Relaxed structures: Zn2V2O7

Hydrostatic pressure was applied to Zn2V2O7. The atoms and the lattice relaxed at each pressure.

Zn2V2O7 (C2/m), at 3 GPa, relaxed in PBE (VASP):
{"group": "C2/m", "cell": {"a": 6.561, "b": 8.51, "c": 5.007, "beta": 104.79}, "sites": [["O", "2a", 0, 0, 0], ["O", "4i", 0.0765, 0.5, 0.7764], ["O", "8j", 0.2236, 0.1677, 0.7101], ["V", "4i", 0.2376, 0, 0.9004], ["Zn", "4h", 0, 0.3139, 0.5]]}

Zn2V2O7 (C2/m), at 6 GPa, relaxed in PBE (VASP):
{"group": "C2/m", "cell": {"a": 6.442, "b": 8.448, "c": 4.975, "beta": 103.69}, "sites": [["O", "2a", 0, 0, 0], ["O", "4i", 0.0754, 0.5, 0.7754], ["O", "8j", 0.2271, 0.1698, 0.7116], ["V", "4i", 0.2424, 0, 0.9002], ["Zn", "4h", 0, 0.3122, 0.5]]}

Zn2V2O7 (C2/m), at 12 GPa, relaxed in PBE (VASP):
{"group": "C2/m", "cell": {"a": 6.342, "b": 8.25, "c": 4.92, "beta": 102.28}, "sites": [["O", "2a", 0, 0, 0], ["O", "4i", 0.0746, 0.5, 0.7724], ["O", "8j", 0.2337, 0.1747, 0.7174], ["V", "4i", 0.2483, 0, 0.904], ["Zn", "4h", 0, 0.3077, 0.5]]}
